Trigonal HfSi6C2Ge5 from first principles

HfSi6C2Ge5 was modelled from SnSi6C2Ge5 (R3m; itself made from SiGe by substitution) by replacing Sn by Hf.

How was it computed?
The DFT code relaxed the cell in r2SCAN, with the DFT code's soft PAW datasets, plane waves to 500 eV, Gaussian smearing of 0.1 eV. A copy was also relaxed with PBEsol and the machine-learned potential MACE-MPA-0.

Computing times, on virtual CPUs of a shared AMD EPYC server
Method | k-points | One run
r2SCAN | 9×9×9 | 4.6 min on 1 CPU
PBEsol | 9×9×9 | 2.2 min on 1 CPU
r2SCAN+rVV10 | 9×9×9 | 73 s on 2 CPUs
HSE06 | 9×9×9 | 1.8 min on 16 CPUs
MACE-MPA-0 | n/a | under 1 s on 1 CPU
One run is the wall time to compute the 14-atom cell from scratch, at fixed geometry with those k-points, plus any analysis of its bands, orbitals and charges, which differs between methods.

The formation energy's elemental references include diamond-cubic C. The density of states is a broadened average over interpolated bands, and can be 20% or more from the value at the Fermi level itself.

Where are the atoms?
Trigonal, R3m (No. 160, hexagonal axes), with a = 3.756 Å, c = 64.642 Å
C 3a (0, 0, 0.6051), 3a (0, 0, 0.1787)
Si 3a (0, 0, 0.9972), 3a (0, 0, 0.2803), 3a (0, 0, 0.5756), 3a (0, 0, 0.1495), 3a (0, 0, 0.4313), 3a (0, 0, 0.7142)
Ge 3a (0, 0, 0.3172), 3a (0, 0, 0.8945), 3a (0, 0, 0.4682), 3a (0, 0, 0.7512), 3a (0, 0, 0.0342)
Hf 3a (0, 0, 0.8528)

What does the calculation predict?
Property | r2SCAN | PBEsol | MACE-MPA-0
Formation energy (eV/atom) | 0.143 | 0.175 | 0.162
Volume per atom (Å³) | 18.80 | 18.62 | 19.06
Bulk modulus (GPa) | n/a | 96 | 85
Density of states within 0.4 eV of E_F (states/eV per atom) | 0.11 | 0.16 | n/a
Shear modulus (GPa) | n/a | 41 | 29
Debye temperature from elasticity (K) | n/a | 370 | 316

It has no band gap in r2SCAN. It has none in HSE06 either.

What is known of its stability?
At 0 K, r2SCAN finds no imaginary vibration at the zone centre. In r2SCAN it is unstable against its elements.